Relaxed structures: CsCrCl3

Films of CsCrCl3 with (010) faces were cut to different thicknesses. Each has the bulk's composition, and bare surfaces. Indices refer to the conventional cell of the ordered crystal (C2/m). The in-plane lattice was held at the bulk's, and all atoms relaxed.

The (010) surface of CsCrCl3 (C2/m), 7.1 Å film, spin-polarized, not the ground state, relaxed in PBEsol:
20
Lattice="6.1306 0.0001 0 -0.2272 12.4167 0 0 0 19.8938" pbc="T T F"
Cl 4.673 5.218 6.696
Cl 1.23 7.198 6.696
Cr 2.952 6.208 8.111
Cl 1.725 4.193 8.204
Cl 4.178 8.224 8.204
Cr -0.114 6.208 8.349
Cs 4.614 2.305 8.352
Cs 1.29 10.112 8.352
Cl 1.425 0.898 9.844
Cl 4.479 11.519 9.844
Cl 4.592 5.31 10.05
Cl 1.311 7.107 10.05
Cr 0 0 11.545
Cs 1.403 3.904 11.541
Cs 4.5 8.513 11.541
Cl 4.292 2.016 11.69
Cl 1.612 10.401 11.69
Cr 3.065 0 11.783
Cl 1.344 0.99 13.198
Cl 4.56 11.427 13.198

The (010) surface of CsCrCl3 (C2/m), 10.7 Å film, spin-polarized, not the ground state, relaxed in PBEsol:
30
Lattice="6.1306 0.0001 0 -0.2272 12.4167 0 0 0 23.4528" pbc="T T F"
Cl 4.622 5.249 6.578
Cl 1.281 7.168 6.578
Cr 2.952 6.208 8.101
Cl 1.722 4.185 8.199
Cr -0.114 6.208 8.2
Cl 4.181 8.232 8.199
Cs 4.672 2.355 8.354
Cs 1.232 10.062 8.354
Cl 4.591 5.308 9.895
Cl 1.312 7.109 9.895
Cl 1.423 0.932 10.021
Cl 4.48 11.484 10.021
Cr 0 0 11.726
Cr 3.065 0 11.726
Cl 4.35 2.014 11.726
Cs 1.478 4.151 11.726
Cs 4.426 8.266 11.726
Cl 1.553 10.403 11.726
Cl 1.423 0.932 13.432
Cl 4.48 11.484 13.432
Cl 4.591 5.308 13.558
Cl 1.312 7.109 13.558
Cs 4.672 2.355 15.099
Cs 1.232 10.062 15.099
Cl 1.722 4.185 15.254
Cr -0.114 6.208 15.252
Cl 4.181 8.232 15.254
Cr 2.952 6.208 15.352
Cl 4.622 5.249 16.874
Cl 1.281 7.168 16.874

The (010) surface of CsCrCl3 (C2/m), 14.2 Å film, spin-polarized, not the ground state, relaxed in PBEsol:
40
Lattice="6.1306 0.0001 0 -0.2272 12.4167 0 0 0 27.0119" pbc="T T F"
Cl 4.624 5.255 6.619
Cl 1.279 7.162 6.619
Cr 2.952 6.208 8.143
Cl 1.718 4.192 8.242
Cr -0.114 6.208 8.248
Cl 4.185 8.225 8.242
Cs 4.656 2.353 8.342
Cs 1.248 10.064 8.342
Cl 1.429 0.918 9.921
Cl 4.593 5.299 9.943
Cl 1.31 7.117 9.943
Cl 4.474 11.499 9.921
Cr 0 0 11.607
Cr 3.065 0 11.676
Cl 4.324 2.008 11.7
Cl 1.579 10.408 11.7
Cs 1.452 4.151 11.759
Cs 4.452 8.265 11.759
Cl 1.394 0.968 13.288
Cl 4.509 11.449 13.288
Cl 4.623 5.241 13.724
Cl 1.28 7.176 13.724
Cs 4.565 2.057 15.253
Cl 1.693 4.2 15.312
Cr 2.952 6.208 15.336
Cl 4.21 8.217 15.312
Cs 1.338 10.36 15.253
Cr -0.114 6.208 15.405
Cl 1.424 0.909 17.068
Cl 4.588 5.291 17.091
Cl 1.315 7.126 17.091
Cl 4.479 11.508 17.068
Cs 1.361 3.856 18.67
Cs 4.542 8.561 18.67
Cr 0 0 18.764
Cl 4.299 2.017 18.77
Cl 1.605 10.4 18.77
Cr 3.065 0 18.869
Cl 1.392 0.953 20.393
Cl 4.511 11.463 20.393
